Relaxed structures: LaYO3

In LaYO3, every Y atom was replaced by Sc, Ti or Lu. Each began in the structure of LaYO3, and the atoms and the lattice relaxed within its symmetry.

LaTiO3 (P3m1), spin-polarized, unstable to distortion according to a learned potential, relaxed in PBE (VASP):
{"group": "P3m1", "cell": {"a": 3.658, "c": 5.826}, "sites": [["La", "1c", "2/3", "1/3", 0.2075], ["O", "1a", 0, 0, 0.3857], ["O", "1b", "1/3", "2/3", 0.9922], ["O", "1c", "2/3", "1/3", 0.6925], ["Ti", "1a", 0, 0, 0.7221]]}

LaLuO3 (P3m1), relaxed in PBE (VASP):
{"group": "P3m1", "cell": {"a": 3.764, "c": 5.996}, "sites": [["La", "1c", "2/3", "1/3", 0.2245], ["Lu", "1a", 0, 0, 0.7306], ["O", "1a", 0, 0, 0.3732], ["O", "1b", "1/3", "2/3", 0.9986], ["O", "1c", "2/3", "1/3", 0.6731]]}
